Relaxed structures: Ta2O5

Films of Ta2O5 were cut with (010) or (110) faces. Each has the bulk's composition, and bare surfaces. The in-plane lattice was held at the bulk's, and all atoms relaxed.

Ta2O5 (Cmmm), relaxed in PBEsol (Quantum ESPRESSO):
{"group": "Cmmm", "cell": {"a": 3.829, "b": 12.98, "c": 3.85}, "sites": [["O", "2b", 0, 0.5, 0], ["O", "4i", 0, 0.1851, 0], ["O", "4j", 0, 0.3505, 0.5], ["Ta", "4i", 0, 0.354, 0]]}

The (010) surface of Ta2O5 (Cmmm), 13.0 Å film, relaxed in PBEsol (Quantum ESPRESSO):
14
Lattice="3.8292 0 0 0 3.8496 0 0 0 24.33" pbc="T T F"
O 0.957 0 6.692
O 2.872 1.925 6.679
Ta 2.872 0 7.049
O 2.872 0 8.92
Ta 2.872 0 10.815
O 2.872 1.925 10.848
O 0.957 0 11.334
O 2.872 0 12.996
Ta 0.957 0 13.515
O 0.957 1.925 13.482
O 0.957 0 15.41
Ta 0.957 0 17.281
O 2.872 0 17.638
O 0.957 1.925 17.651

The (110) surface of Ta2O5 (Cmmm), 11.1 Å film, relaxed in PBEsol (Quantum ESPRESSO) (doubtful):
21
Lattice="3.8496 0 0 0 6.7666 0 0 0 22.6976" pbc="T T F"
O 0 1.047 6.594
O 1.925 5.807 6.732
Ta 0 5.951 7.171
O 0 3.994 7.508
Ta 0 2.226 8.083
O 1.925 2.112 8.281
O 0 6.575 8.884
O 0 2.137 10.154
O 1.925 0.119 10.787
Ta 0 0.088 10.897
O 0 5.012 11.349
Ta 0 3.17 11.801
O 1.925 3.14 11.911
O 0 1.121 12.544
O 0 3.45 13.814
O 1.925 1.147 14.416
Ta 0 1.032 14.615
O 0 6.03 15.189
Ta 0 4.074 15.527
O 1.925 4.217 15.966
O 0 2.212 16.103
